Relaxed structures: Si

One point defect at a time was put into pure Si: Si vacancy; O interstitial; H interstitial. The perfect cell has 32 atoms. Its lattice was held, and the atoms relaxed.

A neutral O interstitial in Si (I41/amd), 32-atom cell, relaxed in PBEsol (Quantum ESPRESSO):
{"group": "C2/m", "cell": {"a": 14.243, "b": 9.528, "c": 9.528, "beta": 131.99}, "sites": [["O", "2c", 0, 0, 0.5], ["Si", "4i", 0.0297, 0.5, 0.6553], ["Si", "4i", 0.0338, 0.5, 0.1586], ["Si", "4i", 0.0429, 0, 0.1613], ["Si", "4i", 0.0628, 0, 0.7209], ["Si", "4i", 0.2101, 0.5, 0.0859], ["Si", "4i", 0.2141, 0.5, 0.5885], ["Si", "4i", 0.2274, 0, 0.106], ["Si", "4i", 0.2322, 0, 0.6068], ["Si", "8j", 0.0957, 0.2499, 0.2223], ["Si", "8j", 0.0958, 0.2555, 0.7243], ["Si", "8j", 0.1563, 0.2446, 0.5334], ["Si", "8j", 0.1569, 0.2473, 0.035]]}
